In4B4P2Sb5As (Fmm2)

This crystal was modelled from In2Al2PSb3 (P-4m2; itself made from InSb by substitution) by replacing Al by B, then replacing 16.7% of the Sb by As in an ordered pattern.

VASP relaxed the cell in r2SCAN, with PBE PAW potentials (B, P, As, In_d, Sb), a 520 eV cutoff, Gaussian smearing of 0.1 eV. A copy was also relaxed with PBEsol (GPAW) and the machine-learned potential PET-OMAD-S.

Computing times, on virtual CPUs of a shared Intel Xeon server
Method | k-points | One run
r2SCAN (VASP) | 5×5×5 | not given
r2SCAN (GPAW) | 5×5×5 | 63 min on 8 CPUs
PBEsol (GPAW) | 5×5×5 | 7 min on 8 CPUs
MS-PBEl (VASP) | 5×5×5 | not given
HSE06 (VASP) | 6×6×6 | not given
PET-OMAD-S | n/a | under 1 s on 1 CPU
One run is the wall time to compute the 16-atom cell from scratch, at fixed geometry with those k-points, plus any analysis of its bands, orbitals and charges, which differs between methods. HSE06 (VASP) takes its exact exchange from every second k-point along each axis.

The formation energy's elemental references include orthorhombic P. The density of states is a broadened average over interpolated bands, and can be 20% or more from the value at the Fermi level itself.

The crystal is orthorhombic (Fmm2). Its primitive cell in extended XYZ format, in Å:
16
Lattice="-3.9523 3.9748 0 -3.9523 -3.9748 0 3.9523 0 11.7565" pbc="T T T"
B -6.037 0 1.304
B -1.867 0 1.304
B 0 1.948 10.546
B 0 -1.948 10.546
P -1.976 -1.987 5.832
P -1.976 1.987 5.832
In 2.022 0 7.375
In -2.022 0 7.375
In -3.952 -2.08 4.267
In -3.952 2.08 4.267
As 0 0 2.454
Sb -3.952 0 2.49
Sb -1.976 -1.987 0.052
Sb -1.976 1.987 0.052
Sb 0 0 9.252
Sb -3.952 0 9.346

Property | Method and value
Formation energy (eV/atom) | r2SCAN gives 0.167, PBEsol gives 0.246, PET-OMAD-S gives 0.235
Volume per atom (Å³) | r2SCAN gives 23.09, PBEsol gives 22.49, PET-OMAD-S gives 22.57
Bulk modulus (GPa) | PET-OMAD-S gives 72
Density of states within 0.4 eV of E_F (states/eV per atom) | r2SCAN gives 0.08, PBEsol gives 0.14

It has no band gap in r2SCAN.

At 0 K, PET-OMAD-S finds no imaginary vibration in a supercell of 64 atoms. In r2SCAN it is unstable against its elements.